Computed properties of Al4BNPAs3 (Cm)

This crystal was modelled from Ga5NPAs3 (Cm; itself made from GaAs by substitution) by replacing 80% of the Ga by Al in an ordered pattern, then replacing Ga by B.

How was it computed?
We optimised the atoms and lattice with plane-wave r2SCAN in our DFT code, keeping the symmetry. For comparison we relaxed it with the hybrid HSE06 (our DFT code) and PBEsol (our DFT code).

Computing times, on virtual CPUs of a shared AMD EPYC server
Method | k-points | One run
r2SCAN (our DFT code) | 7×7×7 | 2.6 min on 1 CPU
PBEsol (our DFT code) | 7×7×7 | 1.8 min on 1 CPU
r2SCAN+SOC (our DFT code) | 7×7×7 | 3 min on 2 CPUs
TASK (VASP) | 7×7×7 | not given
HSE06 (our DFT code) | 4×4×4 | 81 s on 2 CPUs
LC-ωPBE (our DFT code) | 4×4×4 | 1.8 min on 2 CPUs
One run is the wall time to compute the 10-atom cell from scratch, at fixed geometry with those k-points, plus any analysis of its bands, orbitals and charges, which differs between methods. Semilocal runs correct the energies, forces and stresses of HSE06 (our DFT code) and LC-ωPBE (our DFT code) for a coarse k-mesh, and a single run's time leaves them out.

A machine-learned potential finds that this structure, once disturbed, distorts and gains at least 235 meV per atom. The formation energy's elemental references include orthorhombic P. The HSE06 k-mesh is coarse, which can put its gap about 0.05 eV off.

Where are the atoms?
data_Al4BNPAs3
_symmetry_space_group_name_H-M 'Cm'
_symmetry_Int_Tables_number 8
_cell_length_a 12.298
_cell_length_b 3.767
_cell_length_c 9.067
_cell_angle_alpha 90
_cell_angle_beta 120.87
_cell_angle_gamma 90
loop_
_atom_site_label
_atom_site_fract_x
_atom_site_fract_y
_atom_site_fract_z
N1 0.808 0 0.4613
P1 0.2134 0 0.0791
Al1 0.9972 0 0.9807
Al2 0.64 0 0.4134
Al3 0.1849 0 0.8043
Al4 0.8114 0 0.2561
B1 0.3838 0 0.5726
As1 0.3814 0 0.7977
As2 0.0105 0 0.255
As3 0.5693 0 0.6298

What is known of its stability?
At 0 K, r2SCAN finds it unstable, with imaginary vibration at the zone centre (down to 617i cm⁻¹).

What does the calculation predict?
Method | Band gap (eV) | Formation energy (eV/atom) | Volume per atom (Å³) | Harmonic-mean electron mass (m_e)
r2SCAN | 0.20 | −0.317 | 18.03 | n/a
HSE06 | 0.49 | −0.280 | 17.90 | 0.470
PBEsol | 0.00 | −0.193 | 17.78 | n/a

The r2SCAN gap is so narrow that the bands may be crossed or inverted. LC-ωPBE typically makes a semiconductor's gap 4.5 eV too wide. The hybrid LC-ωPBE in our DFT code disagrees on the band gap, giving 4.97 eV.